Relaxed structures: ZrCuGe

Films of ZrCuGe with (001) faces were cut to different thicknesses. Each has the bulk's composition, and bare surfaces. Indices refer to the conventional cell of the ordered crystal (P4/nmm). The in-plane lattice was held at the bulk's, and all atoms relaxed.

The (001) surface of ZrCuGe (P4/nmm), 6.7 Å film, relaxed in r2SCAN:
6
Lattice="3.8125 0 0 0 3.8125 0 0 0 17.5947" pbc="T T F"
Zr 0 1.906 6.825
Ge 1.906 0 6.925
Cu 0 0 8.797
Cu 1.906 1.906 8.797
Ge 0 1.906 10.67
Zr 1.906 0 10.769

The (001) surface of ZrCuGe (P4/nmm), 6.7 Å film, relaxed in PBEsol:
6
Lattice="3.7851 0 0 0 3.7851 0 0 0 17.5947" pbc="T T F"
Zr 0 1.893 6.834
Ge 1.893 0 6.935
Cu 0 0 8.797
Cu 1.893 1.893 8.797
Ge 0 1.893 10.659
Zr 1.893 0 10.761

The (001) surface of ZrCuGe (P4/nmm), 13.3 Å film, relaxed in r2SCAN:
12
Lattice="3.8125 0 0 0 3.8125 0 0 0 24.2581" pbc="T T F"
Zr 0 1.906 6.725
Ge 1.906 0 6.874
Cu 0 0 8.767
Cu 1.906 1.906 8.767
Ge 0 1.906 10.319
Zr 1.906 0 11.142
Zr 0 1.906 13.116
Ge 1.906 0 13.939
Cu 0 0 15.492
Cu 1.906 1.906 15.492
Ge 0 1.906 17.384
Zr 1.906 0 17.534

The (001) surface of ZrCuGe (P4/nmm), 13.3 Å film, relaxed in PBEsol:
12
Lattice="3.7851 0 0 0 3.7851 0 0 0 24.2581" pbc="T T F"
Zr 0 1.893 6.763
Ge 1.893 0 6.932
Cu 0 0 8.797
Cu 1.893 1.893 8.797
Ge 0 1.893 10.353
Zr 1.893 0 11.14
Zr 0 1.893 13.118
Ge 1.893 0 13.905
Cu 0 0 15.461
Cu 1.893 1.893 15.461
Ge 0 1.893 17.326
Zr 1.893 0 17.495

The (001) surface of ZrCuGe (P4/nmm), 20.0 Å film, relaxed in r2SCAN:
18
Lattice="3.8125 0 0 0 3.8125 0 0 0 30.9214" pbc="T T F"
Zr 0 1.906 6.712
Ge 1.906 0 6.855
Cu 0 0 8.739
Cu 1.906 1.906 8.739
Ge 0 1.906 10.302
Zr 1.906 0 11.069
Zr 0 1.906 13.107
Ge 1.906 0 13.865
Cu 0 0 15.461
Cu 1.906 1.906 15.461
Ge 0 1.906 17.057
Zr 1.906 0 17.814
Zr 0 1.906 19.852
Ge 1.906 0 20.619
Cu 0 0 22.182
Cu 1.906 1.906 22.182
Ge 0 1.906 24.066
Zr 1.906 0 24.209

The (001) surface of ZrCuGe (P4/nmm), 20.0 Å film, relaxed in PBEsol:
18
Lattice="3.7851 0 0 0 3.7851 0 0 0 30.9214" pbc="T T F"
Zr 0 1.893 6.776
Ge 1.893 0 6.94
Cu 0 0 8.796
Cu 1.893 1.893 8.796
Ge 0 1.893 10.362
Zr 1.893 0 11.101
Zr 0 1.893 13.133
Ge 1.893 0 13.869
Cu 0 0 15.461
Cu 1.893 1.893 15.461
Ge 0 1.893 17.053
Zr 1.893 0 17.788
Zr 0 1.893 19.82
Ge 1.893 0 20.559
Cu 0 0 22.125
Cu 1.893 1.893 22.125
Ge 0 1.893 23.981
Zr 1.893 0 24.145
